Relaxed structures: CdSn2Te3

Films of CdSn2Te3 with (10-10) faces were cut to different thicknesses. Each has the bulk's composition, and bare surfaces. Indices refer to the conventional cell of the ordered crystal (P-3m1). On the cubic axes of the simpler crystal in which Sn and Cd aren't told apart, (10-10) is of the type {211}. The in-plane lattice was held at the bulk's, and all atoms relaxed.

CdSn2Te3 (P-3m1), relaxed in PBE (VASP):
{"group": "P-3m1", "cell": {"a": 4.489, "c": 10.826}, "sites": [["Cd", "1a", 0, 0, 0], ["Sn", "2d", "1/3", "2/3", 0.3289], ["Te", "1b", 0, 0, 0.5], ["Te", "2d", "1/3", "2/3", 0.8442]]}

CdSn2Te3 (P-3m1), relaxed in WC (SIESTA):
{"group": "P-3m1", "cell": {"a": 4.424, "c": 10.649}, "sites": [["Cd", "1a", 0, 0, 0], ["Sn", "2d", "1/3", "2/3", 0.3277], ["Te", "1b", 0, 0, 0.5], ["Te", "2d", "1/3", "2/3", 0.8467]]}

The (10-10) surface of CdSn2Te3 (P-3m1), 3.9 Å film, relaxed in PBE (VASP):
6
Lattice="4.4887 0 0 0 10.8259 0 0 0 15.5846" pbc="T T F"
Sn 0 3.686 6.717
Te 0 9.093 6.847
Cd 2.244 0 7.792
Te 2.244 5.413 7.792
Te 0 1.733 8.738
Sn 0 7.14 8.868

The (10-10) surface of CdSn2Te3 (P-3m1), 3.9 Å film, relaxed in WC (SIESTA):
6
Lattice="4.4251 0 0 0 10.6464 0 0 0 15.5846" pbc="T T F"
Sn 0 3.574 6.75
Te 0 8.972 6.771
Cd 2.213 0 7.792
Te 2.213 5.323 7.792
Te 0 1.675 8.814
Sn 0 7.072 8.835

The (10-10) surface of CdSn2Te3 (P-3m1), 7.8 Å film, relaxed in PBE (VASP):
12
Lattice="4.4887 0 0 0 10.8259 0 0 0 19.4614" pbc="T T F"
Te 0 9.246 6.589
Sn 0 3.79 6.671
Te 2.244 5.46 7.627
Cd 2.244 10.466 7.799
Te 0 1.771 8.924
Sn 0 7.457 9.015
Sn 2.244 3.369 10.447
Te 2.244 9.055 10.537
Cd 0 0.36 11.663
Te 0 5.366 11.835
Sn 2.244 7.036 12.791
Te 2.244 1.579 12.872

The (10-10) surface of CdSn2Te3 (P-3m1), 7.8 Å film, relaxed in WC (SIESTA):
12
Lattice="4.4251 0 0 0 10.6464 0 0 0 19.4614" pbc="T T F"
Te 0 9.039 6.62
Sn 0 3.733 6.701
Te 2.213 5.411 7.687
Cd 2.213 10.286 7.829
Te 0 1.671 8.895
Sn 0 7.332 9.07
Sn 2.213 3.314 10.391
Te 2.213 8.976 10.566
Cd 0 0.36 11.632
Te 0 5.236 11.775
Te 2.213 1.607 12.841
Sn 2.213 6.913 12.761

The (10-10) surface of CdSn2Te3 (P-3m1), 11.6 Å film, relaxed in PBE (VASP):
18
Lattice="4.4887 0 0 0 10.8259 0 0 0 23.3382" pbc="T T F"
Te 0 9.321 6.53
Sn 0 3.721 6.717
Te 2.244 5.492 7.642
Cd 2.244 10.538 7.806
Sn 0 7.524 8.938
Te 0 1.831 8.96
Sn 2.244 3.714 10.302
Te 2.244 9.164 10.49
Cd 0 0 11.669
Te 0 5.413 11.669
Te 2.244 1.662 12.848
Sn 2.244 7.112 13.036
Sn 0 3.302 14.401
Te 0 8.995 14.378
Cd 2.244 0.288 15.532
Te 2.244 5.334 15.696
Sn 0 7.105 16.621
Te 0 1.505 16.808

The (10-10) surface of CdSn2Te3 (P-3m1), 11.6 Å film, relaxed in WC (SIESTA):
18
Lattice="4.4251 0 0 0 10.6464 0 0 0 23.3382" pbc="T T F"
Te 0 9.152 6.596
Sn 0 3.585 6.765
Te 2.213 5.381 7.669
Cd 2.213 10.379 7.876
Te 0 1.72 9.043
Sn 0 7.367 8.986
Sn 2.213 3.63 10.322
Te 2.213 9.001 10.514
Cd 0 0 11.669
Te 0 5.323 11.669
Te 2.213 1.645 12.824
Sn 2.213 7.016 13.016
Te 0 8.927 14.295
Sn 0 3.279 14.352
Cd 2.213 0.267 15.462
Te 2.213 5.265 15.67
Sn 0 7.062 16.573
Te 0 1.495 16.742

The (10-10) surface of CdSn2Te3 (P-3m1), 15.5 Å film, relaxed in PBE (VASP):
24
Lattice="4.4887 0 0 0 10.8259 0 0 0 27.2151" pbc="T T F"
Te 0 9.435 6.484
Sn 0 3.817 6.631
Te 2.244 5.561 7.623
Cd 2.244 10.633 7.8
Te 0 1.939 8.888
Sn 0 7.656 8.858
Sn 2.244 3.723 10.211
Te 2.244 9.241 10.436
Te 0 5.511 11.638
Cd 0 10.769 11.882
Te 2.244 1.729 12.812
Sn 2.244 7.152 13.067
Sn 0 3.674 14.148
Te 0 9.097 14.403
Cd 2.244 0.057 15.333
Te 2.244 5.314 15.577
Te 0 1.585 16.779
Sn 0 7.102 17.004
Te 2.244 8.886 18.327
Sn 2.244 3.17 18.357
Cd 0 0.193 19.415
Te 0 5.265 19.592
Sn 2.244 7.009 20.584
Te 2.244 1.391 20.731

The (10-10) surface of CdSn2Te3 (P-3m1), 15.5 Å film, relaxed in WC (SIESTA):
24
Lattice="4.4251 0 0 0 10.6464 0 0 0 27.2151" pbc="T T F"
Te 0 9.239 6.574
Sn 0 3.575 6.798
Te 2.213 5.346 7.755
Cd 2.213 10.44 7.906
Sn 0 7.465 8.933
Te 0 1.728 9.102
Sn 2.213 3.59 10.37
Te 2.213 9.034 10.506
Te 0 5.405 11.629
Cd 0 0.027 11.777
Te 2.213 1.658 12.931
Sn 2.213 7.056 13.063
Sn 0 3.59 14.152
Te 0 8.988 14.284
Cd 2.213 10.62 15.438
Te 2.213 5.242 15.586
Te 0 1.612 16.709
Sn 0 7.057 16.845
Te 2.213 8.918 18.113
Sn 2.213 3.181 18.282
Cd 0 0.206 19.309
Te 0 5.3 19.46
Sn 2.213 7.071 20.417
Te 2.213 1.407 20.641
